Relaxed structures: CaH2

The crystal structure of CaH2 at 16 GPa was changed from P42/mnm to Pa-3, Pca21 or Pbcn. The composition was held, and the atoms and the lattice relaxed at 16 GPa within each structure's symmetry.

CaH2 (Fm-3m), at 16 GPa, relaxed in PBE (Quantum ESPRESSO):
{"group": "Fm-3m", "cell": {"a": 5.015}, "sites": [["Ca", "4a", 0, 0, 0], ["H", "8c", 0.25, 0.25, 0.25]]}

CaH2 (P4/nmm), at 16 GPa, relaxed in PBE (Quantum ESPRESSO):
{"group": "P4/nmm", "origin": 2, "cell": {"a": 3.243, "c": 5.451}, "sites": [["Ca", "2c", 0.25, 0.25, 0.2585], ["H", "2b", 0.25, 0.75, 0.5], ["H", "2c", 0.25, 0.25, 0.8528]]}

CaH2 (P42/nmc), at 16 GPa, relaxed in PBE (Quantum ESPRESSO):
{"group": "P4_2/nmc", "origin": 2, "cell": {"a": 3.545, "c": 5.014}, "sites": [["Ca", "2b", 0.25, 0.75, 0.75], ["H", "4d", 0.25, 0.25, 0.0002]]}
